Relaxed structures: CoNiCu2

A uniaxial stress strained CoNiCu2 along [001]. Positive strain is tensile. Indices refer to the conventional cell of the ordered crystal (Imm2). On the hexagonal axes of the simpler crystal in which Co and Ni aren't told apart, [001] is of the type <10-10>. The atoms and the rest of the lattice relaxed, so that the only stress is the imposed one.

CoNiCu2 (Imm2), -1.5% uniaxial strain along [001], spin-polarized, relaxed in PBEsol (GPAW):
{"group": "Imm2", "cell": {"a": 2.481, "b": 8.311, "c": 4.221}, "sites": [["Co", "2b", 0, 0.5, 0.6688], ["Cu", "4d", 0, 0.2501, 0.3312], ["Ni", "2a", 0, 0, 0.6687]]}

CoNiCu2 (Imm2), +1.5% uniaxial strain along [001], spin-polarized, relaxed in PBEsol (GPAW):
{"group": "Imm2", "cell": {"a": 2.449, "b": 8.257, "c": 4.35}, "sites": [["Co", "2b", 0, 0.5, 0.663], ["Cu", "4d", 0, 0.2501, 0.337], ["Ni", "2a", 0, 0, 0.6629]]}

CoNiCu2 (Imm2), +3% uniaxial strain along [001], spin-polarized, relaxed in PBEsol (GPAW):
{"group": "Imm2", "cell": {"a": 2.436, "b": 8.225, "c": 4.414}, "sites": [["Co", "2b", 0, 0.5, 0.3392], ["Cu", "4d", 0, 0.2501, 0.6607], ["Ni", "2a", 0, 0, 0.3393]]}

CoNiCu2 (Imm2), +3% uniaxial strain along [001], other dimensions held, spin-polarized, relaxed in PBEsol (GPAW):
{"group": "Imm2", "cell": {"a": 2.464, "b": 8.286, "c": 4.414}, "sites": [["Co", "2b", 0, 0.5, 0.3378], ["Cu", "4d", 0, 0.2501, 0.6622], ["Ni", "2a", 0, 0, 0.3378]]}
